Relaxed structures: Co

Biaxial strain was applied to pure Co in the (0001) plane. Positive strain is tensile. The atoms and the rest of the lattice relaxed, so that the only stress is the imposed one.

Co (P63/mmc), +1.2% biaxial strain in the (0001) plane, spin-polarized, relaxed in PBEsol (VASP):
{"group": "P6_3/mmc", "cell": {"a": 2.484, "c": 3.935}, "sites": [["Co", "2c", "1/3", "2/3", 0.25]]}

Co (P63/mmc), +1.2% biaxial strain in the (0001) plane, spin-polarized, relaxed in r2SCAN (VASP):
{"group": "P6_3/mmc", "cell": {"a": 2.497, "c": 3.986}, "sites": [["Co", "2c", "1/3", "2/3", 0.25]]}

Co (P63/mmc), +2.4% biaxial strain in the (0001) plane, spin-polarized, relaxed in PBEsol (VASP):
{"group": "P6_3/mmc", "cell": {"a": 2.513, "c": 3.909}, "sites": [["Co", "2c", "1/3", "2/3", 0.25]]}

Co (P63/mmc), +2.4% biaxial strain in the (0001) plane, spin-polarized, relaxed in r2SCAN (VASP):
{"group": "P6_3/mmc", "cell": {"a": 2.527, "c": 3.956}, "sites": [["Co", "2c", "1/3", "2/3", 0.25]]}

Co (P63/mmc), +3.6% biaxial strain in the (0001) plane, spin-polarized, relaxed in PBEsol (VASP):
{"group": "P6_3/mmc", "cell": {"a": 2.543, "c": 3.882}, "sites": [["Co", "2c", "1/3", "2/3", 0.25]]}

Co (P63/mmc), +3.6% biaxial strain in the (0001) plane, spin-polarized, relaxed in r2SCAN (VASP):
{"group": "P6_3/mmc", "cell": {"a": 2.556, "c": 3.927}, "sites": [["Co", "2c", "1/3", "2/3", 0.25]]}

Co (P63/mmc), +3.6% biaxial strain in the (0001) plane, other dimensions held, spin-polarized, relaxed in PBEsol (VASP):
{"group": "P6_3/mmc", "cell": {"a": 2.543, "c": 3.961}, "sites": [["Co", "2c", "1/3", "2/3", 0.25]]}

Co (P63/mmc), +3.6% biaxial strain in the (0001) plane, other dimensions held, spin-polarized, relaxed in r2SCAN (VASP):
{"group": "P6_3/mmc", "cell": {"a": 2.556, "c": 4.015}, "sites": [["Co", "2c", "1/3", "2/3", 0.25]]}
